Crystal record: TiMn2Mg (P4/mmm)

TiMn2Mg was modelled from TiMn2Al (P4/mmm) by replacing Al by Mg.

VASP relaxed the cell in PBEsol, with PBE PAW potentials (Mg, Ti_sv, Mn_pv), a 500 eV cutoff, Gaussian smearing of 0.1 eV. A copy was also relaxed with the machine-learned potential MACE-MPA-0.

Computing times, on virtual CPUs of a shared AMD EPYC server
Method | k-points | One run
PBEsol (VASP) | 9×9×13 | not given
rSCAN (GPAW) | 9×9×13 | 3.5 min on 8 CPUs
TM (VASP) | 9×9×13 | not given
MACE-MPA-0 | n/a | under 1 s on 1 CPU
PBEsol+DMFT (w2dynamics) | 18×14×14 | not given
One run is the wall time to compute the 4-atom cell from scratch, at fixed geometry with those k-points, plus any analysis of its bands, orbitals and charges, which differs between methods. DMFT's k-points and times are for primitive cells, which can have fewer atoms, and one run covers its bands and all the iterations of its loop.

The formation energy's elemental references include antiferromagnetic fcc Mn. Bulk TiMn2Mg was computed with parallel spins. At its relaxed geometry under PBEsol, one antiparallel start ends about 80 meV per magnetic atom higher, and no other order was tried.

Property | Method and value
Formation energy (eV/atom) | MACE-MPA-0 gives 0.094
Volume per atom (Å³) | MACE-MPA-0 gives 14.96
Bulk modulus (GPa) | MACE-MPA-0 gives 86

Dynamical mean-field theory (PBEsol+DMFT in w2dynamics; U = 6 eV and J = 0.76 eV on Mn d; U = 3.7 eV and J = 0.57 eV on Ti d) describes the paramagnet at 600 K. Such results depend on U and J. The paramagnet is a metal whose carriers scatter strongly off the large moments of Mn, so no mass enhancement is given. It has unscreened d moments of up to 2.1 μB.

At 0 K, PBEsol finds no imaginary vibration at the zone centre. In PBEsol it is unstable against its elements.

The crystal is tetragonal (P4/mmm). Its primitive cell in POSCAR format:
TiMn2Mg
1.0
4.2174 0 0
0 4.2174 0
0 0 3.1366
Mg Ti Mn
1 1 2
Direct
0.5 0.5 0
0 0 0
0 0.5 0.5
0.5 0 0.5